Relaxed structures: MgZnSeTe

In MgZnSeTe, every Mg atom was replaced by Be, Ca or Cd. Each began in the structure of MgZnSeTe, and the atoms and the lattice relaxed within its symmetry.

MgZnSeTe (P3m1), relaxed in PBEsol (VASP):
{"group": "P3m1", "cell": {"a": 4.262, "c": 6.934}, "sites": [["Mg", "1a", 0, 0, 0.4789], ["Se", "1c", "2/3", "1/3", 0.3702], ["Te", "1a", 0, 0, 0.8846], ["Zn", "1c", "2/3", "1/3", 0.0163]]}

CdZnSeTe (P3m1), held on the lattice of MgZnSeTe, relaxed in PBEsol (VASP):
{"group": "P3m1", "cell": {"a": 4.262, "c": 6.934}, "sites": [["Cd", "1a", 0, 0, 0.4889], ["Se", "1c", "2/3", "1/3", 0.361], ["Te", "1a", 0, 0, 0.8884], ["Zn", "1c", "2/3", "1/3", 0.0117]]}
